Relaxed structures: AlGaNP

One point defect at a time was put into AlGaNP: P vacancy; Al-on-P antisite. The perfect cell has 28 atoms. Its lattice was held, and the atoms relaxed.

A neutral P vacancy in AlGaNP (R3m), 28-atom cell, spin-polarized, relaxed in PBEsol:
{"group": "R3", "cell": {"a": 9.263, "c": 17.454}, "sites": [["Al", "3a", 0, 0, 0.7469], ["Al", "9b", 0.0369, 0.1969, 0.4142], ["Al", "9b", 0.1492, 0.7276, 0.7454], ["Ga", "3a", 0, 0, 0.2174], ["Ga", "9b", 0.0444, 0.2379, 0.8873], ["Ga", "9b", 0.1416, 0.7136, 0.2227], ["N", "3a", 0, 0, 0.8552], ["N", "9b", 0.0474, 0.2346, 0.5221], ["N", "9b", 0.1437, 0.7177, 0.8543], ["P", "9b", 0.0631, 0.253, 0.0223], ["P", "9b", 0.1463, 0.7307, 0.3569]]}

A neutral Al-on-P antisite in AlGaNP (R3m), 28-atom cell, relaxed in PBEsol:
28
Lattice="-1.7505 5.0532 -5.8179 3.501 4.0426 5.8179 5.2514 -1.0106 -5.8179" pbc="T T T"
Al 3.477 3.943 -9.783
Ga 5.301 2.962 -6.4
Ga 3.617 6.16 -6.421
Ga 1.843 3.136 -6.173
N 3.74 1.9 -5.864
N 1.953 5.389 -5.781
N 6.664 7.805 -5.815
N 5.181 4.969 -5.741
Al 3.227 1.93 -4.059
Al 1.911 5.102 -3.946
Al 5.233 5.098 -3.847
P 5.137 0.99 -2.975
P 3.545 3.898 -2.87
P 0.119 4.056 -2.947
P 7.235 4.186 -2.916
P 1.795 7.204 -2.855
P 5.161 7.169 -2.782
Ga 2.248 1.382 -0.71
Ga 3.488 4.141 -0.558
Ga 6.866 4.079 -0.554
Ga 1.615 6.822 -0.464
N 5.236 3.127 0.004
N 3.295 5.988 -0.016
N 1.845 3.167 0.059
Al 3.978 6.102 1.719
Al 1.686 3.103 1.928
Al 5.325 3.387 1.875
Al 3.875 4.234 4.128
